Relaxed structures: In3Se2S2

In In3Se2S2, one S atom in 8 (site 1 of 2) was replaced by N or P. All runs used one cell of 28 atoms, in which the atoms and the lattice relaxed.

In3Se2S2 (R3m), relaxed in r2SCAN (our DFT code):
{"group": "R3m", "cell": {"a": 8.024, "c": 19.481}, "sites": [["In", "3a", 0, 0, 0.2589], ["In", "3a", 0, 0, 0.5055], ["In", "3a", 0, 0, 0.876], ["In", "9b", 0.1699, 0.3399, 0.7047], ["S", "3a", 0, 0, 0.6351], ["S", "9b", 0.0284, 0.5142, 0.6263], ["Se", "3a", 0, 0, 0.1195], ["Se", "9b", 0.1761, 0.3521, 0.4539]]}

In3Se2S2 (R3m), relaxed in PBEsol (our DFT code):
{"group": "R3m", "cell": {"a": 7.98, "c": 19.37}, "sites": [["In", "3a", 0, 0, 0.2591], ["In", "3a", 0, 0, 0.5056], ["In", "3a", 0, 0, 0.8758], ["In", "9b", 0.17, 0.3399, 0.7046], ["S", "3a", 0, 0, 0.6356], ["S", "9b", 0.0284, 0.5142, 0.6264], ["Se", "3a", 0, 0, 0.1195], ["Se", "9b", 0.1765, 0.353, 0.4538]]}

In3Se2S2 (R3m), relaxed in LDA (CP2K):
{"group": "R3m", "cell": {"a": 7.927, "c": 19.219}, "sites": [["In", "3a", 0, 0, 0.2597], ["In", "3a", 0, 0, 0.5058], ["In", "3a", 0, 0, 0.8753], ["In", "9b", 0.1701, 0.3402, 0.7047], ["S", "3a", 0, 0, 0.636], ["S", "9b", 0.0291, 0.5145, 0.6262], ["Se", "3a", 0, 0, 0.1198], ["Se", "9b", 0.1763, 0.3525, 0.4536]]}

N substituting for S (site 1 of 2) in In3Se2S2 (R3m), 1 in 8, relaxed in r2SCAN (our DFT code):
28
Lattice="-3.9189 6.7878 0 3.9189 6.7878 0 0 -4.5252 -13.1003" pbc="T T T"
In -1.809 3.481 -12.502
In 1.809 3.481 -12.502
In 0 6.614 -12.502
Se 0 9.05 -11.127
Se 0 2.389 -10.665
Se -1.85 5.593 -10.665
Se 1.85 5.593 -10.665
In 0 0 -9.673
In 0 4.525 -8.905
In 0 9.05 -8.342
S -1.805 3.483 -7.297
S 1.805 3.483 -7.297
S 0 6.609 -7.297
S 0 0 -7.175
In 0 2.26 -5.748
In -1.962 5.658 -5.748
In 1.962 5.658 -5.748
Se 0 4.525 -4.224
Se -1.985 7.904 -4.167
Se 1.985 7.904 -4.167
Se 0 11.343 -4.167
In 0 0 -2.622
In 0 9.05 -2.469
In 0 4.525 -1.606
S 0 2.119 -0.868
S -2.083 5.728 -0.868
S 2.083 5.728 -0.868
N 0 9.05 -0.246

N substituting for S (site 1 of 2) in In3Se2S2 (R3m), 1 in 8, relaxed in PBEsol (our DFT code):
28
Lattice="-3.9089 6.7705 0 3.9089 6.7705 0 0 -4.5137 -12.8987" pbc="T T T"
In -1.806 3.471 -12.324
In 1.806 3.471 -12.324
In 0 6.599 -12.324
Se 0 9.027 -10.883
Se 0 2.389 -10.535
Se -1.84 5.576 -10.535
Se 1.84 5.576 -10.535
In 0 0 -9.535
In 0 4.514 -8.797
In 0 9.027 -8.196
S -1.816 3.465 -7.211
S 1.816 3.465 -7.211
S 0 6.611 -7.211
S 0 0 -7.034
In 0 2.266 -5.659
In -1.947 5.638 -5.659
In 1.947 5.638 -5.659
Se 0 4.514 -4.146
Se -1.965 7.893 -4.069
Se 1.965 7.893 -4.069
Se 0 11.296 -4.069
In 0 0 -2.551
In 0 9.027 -2.486
In 0 4.514 -1.515
S 0 2.09 -0.835
S -2.099 5.725 -0.835
S 2.099 5.725 -0.835
N 0 9.027 -0.318

N substituting for S (site 1 of 2) in In3Se2S2 (R3m), 1 in 8, relaxed in HSE06 (our DFT code):
28
Lattice="-3.9008 6.7564 0 3.9008 6.7564 0 0 -4.5042 -13.256" pbc="T T T"
In -1.804 3.463 -12.611
In 1.804 3.463 -12.611
In 0 6.588 -12.611
Se 0 9.008 -11.272
Se 0 2.37 -10.752
Se -1.848 5.571 -10.752
Se 1.848 5.571 -10.752
In 0 0 -9.771
In 0 4.504 -9.008
In 0 9.008 -8.4
S -1.782 3.476 -7.388
S 1.782 3.476 -7.388
S 0 6.561 -7.388
S 0 0 -7.315
In 0 2.222 -5.829
In -1.977 5.645 -5.829
In 1.977 5.645 -5.829
Se 0 4.504 -4.307
Se -1.989 7.86 -4.312
Se 1.989 7.86 -4.312
Se 0 11.305 -4.312
In 0 0 -2.759
In 0 9.008 -2.355
In 0 4.504 -1.672
S 0 2.102 -0.895
S -2.08 5.705 -0.895
S 2.08 5.705 -0.895
N 0 9.008 -0.047

N substituting for S (site 1 of 2) in In3Se2S2 (R3m), 1 in 8, relaxed in LDA (CP2K):
28
Lattice="-3.8856 6.73 0 3.8856 6.73 0 0 -4.4867 -12.7871" pbc="T T T"
In -1.803 3.446 -12.215
In 1.803 3.446 -12.215
In 0 6.568 -12.215
Se 0 8.973 -10.765
Se 0 2.37 -10.457
Se -1.833 5.545 -10.457
Se 1.833 5.545 -10.457
In 0 0 -9.447
In 0 4.487 -8.741
In 0 8.973 -8.105
S -1.803 3.445 -7.155
S 1.803 3.445 -7.155
S 0 6.569 -7.155
S 0 0 -6.963
In 0 2.258 -5.608
In -1.93 5.601 -5.608
In 1.93 5.601 -5.608
Se 0 4.487 -4.1
Se -1.948 7.849 -4.034
Se 1.948 7.849 -4.034
Se 0 11.223 -4.034
In 0 0 -2.533
In 0 8.973 -2.474
In 0 4.487 -1.476
S 0 2.069 -0.831
S -2.094 5.696 -0.831
S 2.094 5.696 -0.831
N 0 8.973 -0.319

P substituting for S (site 1 of 2) in In3Se2S2 (R3m), 1 in 8, relaxed in r2SCAN (our DFT code):
28
Lattice="-3.9838 6.9001 0 3.9838 6.9001 0 0 -4.6001 -13.2878" pbc="T T T"
In -1.966 3.465 -12.627
In 1.966 3.465 -12.627
In 0 6.87 -12.627
Se 0 9.2 -11.356
Se 0 2.452 -10.765
Se -1.861 5.674 -10.765
Se 1.861 5.674 -10.765
In 0 0 -9.791
In 0 4.6 -8.953
In 0 9.2 -8.418
S -1.783 3.571 -7.29
S 1.783 3.571 -7.29
S 0 6.659 -7.29
S 0 0 -7.221
In 0 2.359 -5.854
In -1.941 5.72 -5.854
In 1.941 5.72 -5.854
Se 0 4.6 -4.211
Se -2.113 7.98 -4.229
Se 2.113 7.98 -4.229
Se 0 11.64 -4.229
In 0 9.2 -3.15
In 0 0 -2.488
In 0 4.6 -1.609
S 0 2.181 -0.88
S -2.095 5.81 -0.88
S 2.095 5.81 -0.88
P 0 9.2 -0.571

P substituting for S (site 1 of 2) in In3Se2S2 (R3m), 1 in 8, relaxed in PBEsol (our DFT code):
28
Lattice="-3.9769 6.8882 0 3.9769 6.8882 0 0 -4.5921 -12.9466" pbc="T T T"
In -1.987 3.445 -12.272
In 1.987 3.445 -12.272
In 0 6.886 -12.272
Se 0 9.184 -10.777
Se 0 2.418 -10.551
Se -1.883 5.679 -10.551
Se 1.883 5.679 -10.551
In 0 0 -9.559
In 0 4.592 -8.862
In 0 9.184 -8.034
S -1.818 3.543 -7.229
S 1.818 3.543 -7.229
S 0 6.691 -7.229
S 0 0 -7.046
In 0 2.349 -5.718
In -1.943 5.714 -5.718
In 1.943 5.714 -5.718
Se 0 4.592 -4.12
Se -2.089 7.978 -4.146
Se 2.089 7.978 -4.146
Se 0 11.597 -4.146
In 0 9.184 -3.043
In 0 0 -2.44
In 0 4.592 -1.424
S 0 2.113 -0.814
S -2.147 5.832 -0.814
S 2.147 5.832 -0.814
P 0 9.184 -0.522

P substituting for S (site 1 of 2) in In3Se2S2 (R3m), 1 in 8, relaxed in HSE06 (our DFT code):
28
Lattice="-3.9855 6.9031 0 3.9855 6.9031 0 0 -4.6021 -13.3039" pbc="T T T"
In -1.958 3.472 -12.648
In 1.958 3.472 -12.648
In 0 6.862 -12.648
Se 0 9.204 -11.442
Se 0 2.465 -10.768
Se -1.85 5.67 -10.768
Se 1.85 5.67 -10.768
In 0 0 -9.812
In 0 4.602 -8.93
In 0 9.204 -8.45
S -1.765 3.583 -7.269
S 1.765 3.583 -7.269
S 0 6.64 -7.269
S 0 0 -7.231
In 0 2.358 -5.859
In -1.943 5.724 -5.859
In 1.943 5.724 -5.859
Se 0 4.602 -4.219
Se -2.131 7.974 -4.229
Se 2.131 7.974 -4.229
Se 0 11.665 -4.229
In 0 9.204 -3.18
In 0 0 -2.481
In 0 4.602 -1.628
S 0 2.191 -0.887
S -2.088 5.807 -0.887
S 2.088 5.807 -0.887
P 0 9.204 -0.576

P substituting for S (site 1 of 2) in In3Se2S2 (R3m), 1 in 8, relaxed in LDA (CP2K):
28
Lattice="-3.9492 6.8401 0 3.9492 6.8401 0 0 -4.5601 -12.8557" pbc="T T T"
In -1.975 3.42 -12.181
In 1.975 3.42 -12.181
In 0 6.841 -12.181
Se 0 9.12 -10.684
Se 0 2.397 -10.484
Se -1.874 5.642 -10.484
Se 1.874 5.642 -10.484
In 0 0 -9.483
In 0 4.56 -8.813
In 0 9.12 -7.967
S -1.804 3.519 -7.185
S 1.804 3.519 -7.185
S 0 6.643 -7.185
S 0 0 -6.991
In 0 2.333 -5.678
In -1.929 5.674 -5.678
In 1.929 5.674 -5.678
Se 0 4.56 -4.089
Se -2.073 7.923 -4.118
Se 2.073 7.923 -4.118
Se 0 11.514 -4.118
In 0 9.12 -3.017
In 0 0 -2.432
In 0 4.56 -1.406
S 0 2.092 -0.808
S -2.137 5.794 -0.808
S 2.137 5.794 -0.808
P 0 9.12 -0.518
